Computed properties of InAl4AsSb2P2 (Imm2)

This crystal was built from GaAl4AsSb4 (Imm2; itself made from AlSb by substitution) by replacing Ga by In, then replacing 50% of the Sb by P in an ordered pattern.

The geometry is from HSE06 (VASP, 450 eV cutoff) under symmetry constraints. Values from r2SCAN (VASP) and the machine-learned potential PET-OMat-S follow a separate relaxation.

Computing times, on virtual CPUs of a shared Intel Xeon server
Method | k-points | One run
HSE06 (VASP) | 3×3×3 | 7.4 min on 2 CPUs
r2SCAN (VASP) | 6×6×6 | 3.7 min on 2 CPUs
r2SCAN+D3(BJ) (VASP) | 6×6×6 | 7.1 min on 1 CPU
mTASK (VASP) | 6×6×6 | 27 min on 1 CPU
r2SCANh (VASP) | 3×3×3 | 2.2 min on 6 CPUs
PET-OMat-S | n/a | under 1 s on 1 CPU
One run is the wall time to compute the 10-atom cell from scratch, at fixed geometry with those k-points, plus any analysis of its bands, orbitals and charges, which differs between methods. Semilocal runs correct the energies, forces and stresses of HSE06 (VASP) for a coarse k-mesh, and a single run's time leaves them out.

Spin-orbit coupling is left out of the properties listed below, though the crystal holds Sb. The formation energy's elemental references include orthorhombic P. The HSE06 k-mesh is coarse, which can put its gap about 0.1 eV off.

data_InAl4AsSb2P2
_symmetry_space_group_name_H-M 'Imm2'
_symmetry_Int_Tables_number 44
_cell_length_a 4.143
_cell_length_b 20.78
_cell_length_c 5.869
_cell_angle_alpha 90
_cell_angle_beta 90
_cell_angle_gamma 90
loop_
_atom_site_label
_atom_site_fract_x
_atom_site_fract_y
_atom_site_fract_z
Al1 0 0.0968 0.0235
Al2 0 0.3083 0.9705
In1 0 0.5 0.0098
As1 0 0 0.7835
P1 0 0.4019 0.7404
Sb1 0 0.1972 0.744

At 0 K, PET-OMat-S finds no imaginary vibration in a supercell of 80 atoms. Its HSE06 energy of mixing from InAl4AsSb4 and InAl4AsP4 in the Imm2 structure is +41 meV/atom.

Property | HSE06 | r2SCAN | PET-OMat-S
Band gap (eV) | 1.45 | 1.08 | n/a
Formation energy (eV/atom) | −0.431 | −0.431 | −0.314
Volume per atom (Å³) | 25.27 | 25.35 | 25.95
Bulk modulus (GPa) | n/a | n/a | 59
Harmonic-mean hole mass (m_e) | n/a | 0.32 | n/a

In HSE06 the gap is direct. mTASK in the program VASP disagrees on the band gap, giving 1.82 eV. PBEsol in the program VASP disagrees on the band gap, giving 0.71 eV.